Crystal record: Mg4GeTe3S2 (Cm)

Mg4GeTe3S2 was built from Ca4GeS5 (I4) by replacing Ca by Mg, then replacing 60% of the S by Se in an ordered pattern, then replacing Se by Te.

Method
Our DFT code relaxed the cell in r2SCAN, with our DFT code's soft PAW datasets, plane waves to 500 eV, Gaussian smearing of 0.02 eV. A copy was also relaxed with PBEsol (our DFT code).

Computing times, on virtual CPUs of a shared AMD EPYC server
Method | k-points | One run
r2SCAN (our DFT code) | 6×6×6 | 2.8 min on 1 CPU
PBEsol (our DFT code) | 6×6×6 | 2 min on 1 CPU
LAK (VASP) | 6×6×6 | not given
HSE06 (our DFT code) | 3×3×3 | 79 s on 1 CPU
HSE12s (VASP) | 3×3×3 | not given
One run is the wall time to compute the 10-atom cell from scratch, at fixed geometry with those k-points, plus any analysis of its bands, orbitals and charges, which differs between methods.

A machine-learned potential finds that this structure, once disturbed, distorts and gains at least 6 meV per atom. Spin-orbit coupling is left out of the properties listed below, though the crystal holds Te. The formation energy's elemental references include the S8 molecule.

Properties
Band gap (eV): r2SCAN gives 0.62, PBEsol gives 0.39
Formation energy (eV/atom): r2SCAN gives −0.962, PBEsol gives −0.846
Volume per atom (Å³): r2SCAN gives 23.84, PBEsol gives 23.07
Harmonic-mean electron mass (m_e): r2SCAN gives 0.366, PBEsol gives 0.320

In r2SCAN the gap is indirect; the valence edge is mainly Te p and Ge s; the conduction edge is mainly Mg s. Local-orbital rev-vdW-DF2 in the program CP2K has no result, as it failed a test of convergence.

Stability
At 0 K, r2SCAN finds it unstable, with imaginary vibration at the zone centre (down to 105i cm⁻¹).

Structure
The crystal is monoclinic (Cm). Its primitive cell in POSCAR format:
Mg4GeTe3S2
1.0
-4.5415 4.4595 2.8658
4.5415 -4.4596 2.8658
4.6618 4.5796 -2.8658
Te S Mg Ge
3 2 4 1
Direct
0.999 0.0097 0.0106
0.6005 0.8129 0.4153
0.7975 0.4021 0.2015
0.1727 0.5986 0.7732
0.4109 0.2222 0.635
0.1447 0.3149 0.4615
0.6748 0.1083 0.785
0.9126 0.7022 0.6167
0.2813 0.8431 0.1262
0.4965 0.4765 0.9749